Computed properties of Ba2IrCuZn4 (Amm2)

This crystal was modelled from Ba2IrCuAl4 (Amm2) by replacing Al by Zn.

VASP relaxed the cell in r2SCAN, with PBE PAW potentials (Cu, Zn, Ba_sv_GW, Ir), a 520 eV cutoff, Gaussian smearing of 0.1 eV. A copy was also relaxed with PBEsol (GPAW) and the machine-learned potential PET-MAD-S 1.6.

Computing times, on virtual CPUs of a shared AMD EPYC server
Method | k-points | One run
r2SCAN (VASP) | 5×9×9 | not given
r2SCAN (GPAW) | 5×9×9 | 10 min on 8 CPUs
PBEsol (GPAW) | 5×9×9 | 3.1 min on 8 CPUs
PET-MAD-S 1.6 | n/a | under 1 s on 1 CPU
One run is the wall time to compute the 8-atom cell from scratch, at fixed geometry with those k-points, plus any analysis of its bands, orbitals and charges, which differs between methods.

The density of states is a broadened average over interpolated bands, and can be 20% or more from the value at the Fermi level itself. The k-mesh alone can make changes of about 3% in the density of states, so its trend here is hardly resolved.

The crystal is orthorhombic, Amm2 (No. 38), with a = 7.472 Å, b = 4.198 Å, c = 11.635 Å. Its sites are Zn 4c (0.187, 0, 0.7327), 4c (0.317, 0, 0.3540); Cu 2b (1/2, 0, 0.8159); Ba 2a (0, 0, 0.9989), 2b (1/2, 0, 0.0875); Ir 2a (0, 0, 0.2678).

At 0 K, PET-MAD-S 1.6 finds no imaginary vibration in a supercell of 64 atoms.

Property | Method and value
Formation energy (eV/atom) | r2SCAN gives −0.265, PBEsol gives −0.186, PET-MAD-S 1.6 gives −0.262
Volume per atom (Å³) | r2SCAN gives 22.81, PBEsol gives 22.07, PET-MAD-S 1.6 gives 22.49
Bulk modulus (GPa) | PET-MAD-S 1.6 gives 51
Density of states at E_F (states/eV per atom) | r2SCAN gives 0.50, PBEsol gives 0.51

It has no band gap in r2SCAN.